Relaxed structures: LiAlH4

A uniaxial stress strained LiAlH4 along [001]. Positive strain is tensile. The atoms and the rest of the lattice relaxed, so that the only stress is the imposed one.

LiAlH4 (I41/a), relaxed in LAK (VASP):
{"group": "I4_1/a", "origin": 2, "cell": {"a": 4.597, "c": 10.643}, "sites": [["Al", "4b", 0, 0.25, 0.625], ["H", "16f", 0.1721, 0.4985, 0.2962], ["Li", "4a", 0, 0.25, 0.125]]}

LiAlH4 (I41/a), -1% uniaxial strain along [001], relaxed in PBEsol (VASP):
{"group": "I4_1/a", "origin": 2, "cell": {"a": 4.513, "c": 9.838}, "sites": [["Al", "4b", 0, 0.25, 0.625], ["H", "16f", 0.1781, 0.4941, 0.2868], ["Li", "4a", 0, 0.25, 0.125]]}

LiAlH4 (I41/a), -1% uniaxial strain along [001], relaxed in LAK (VASP):
{"group": "I4_1/a", "origin": 2, "cell": {"a": 4.605, "c": 10.538}, "sites": [["Al", "4b", 0, 0.25, 0.625], ["H", "16f", 0.1709, 0.4986, 0.2952], ["Li", "4a", 0, 0.25, 0.125]]}

LiAlH4 (I41/a), +1% uniaxial strain along [001], relaxed in PBEsol (VASP):
{"group": "I4_1/a", "origin": 2, "cell": {"a": 4.502, "c": 10.037}, "sites": [["Al", "4b", 0, 0.25, 0.625], ["H", "16f", 0.1789, 0.4936, 0.2886], ["Li", "4a", 0, 0.25, 0.125]]}

LiAlH4 (I41/a), +1% uniaxial strain along [001], relaxed in LAK (VASP):
{"group": "I4_1/a", "origin": 2, "cell": {"a": 4.589, "c": 10.75}, "sites": [["Al", "4b", 0, 0.25, 0.625], ["H", "16f", 0.1734, 0.4984, 0.2971], ["Li", "4a", 0, 0.25, 0.125]]}

LiAlH4 (I41/a), +2% uniaxial strain along [001], relaxed in PBEsol (VASP):
{"group": "I4_1/a", "origin": 2, "cell": {"a": 4.496, "c": 10.136}, "sites": [["Al", "4b", 0, 0.25, 0.625], ["H", "16f", 0.1792, 0.4933, 0.2894], ["Li", "4a", 0, 0.25, 0.125]]}

LiAlH4 (I41/a), +2% uniaxial strain along [001], relaxed in LAK (VASP):
{"group": "I4_1/a", "origin": 2, "cell": {"a": 4.581, "c": 10.857}, "sites": [["Al", "4b", 0, 0.25, 0.625], ["H", "16f", 0.1745, 0.4984, 0.298], ["Li", "4a", 0, 0.25, 0.125]]}

LiAlH4 (I41/a), +2% uniaxial strain along [001], other dimensions held, relaxed in PBEsol (VASP):
{"group": "I4_1/a", "origin": 2, "cell": {"a": 4.507, "c": 10.136}, "sites": [["Al", "4b", 0, 0.25, 0.625], ["H", "16f", 0.1787, 0.4937, 0.2894], ["Li", "4a", 0, 0.25, 0.125]]}

LiAlH4 (I41/a), +2% uniaxial strain along [001], other dimensions held, relaxed in LAK (VASP):
{"group": "I4_1/a", "origin": 2, "cell": {"a": 4.596, "c": 10.857}, "sites": [["Al", "4b", 0, 0.25, 0.625], ["H", "16f", 0.1735, 0.4988, 0.2979], ["Li", "4a", 0, 0.25, 0.125]]}
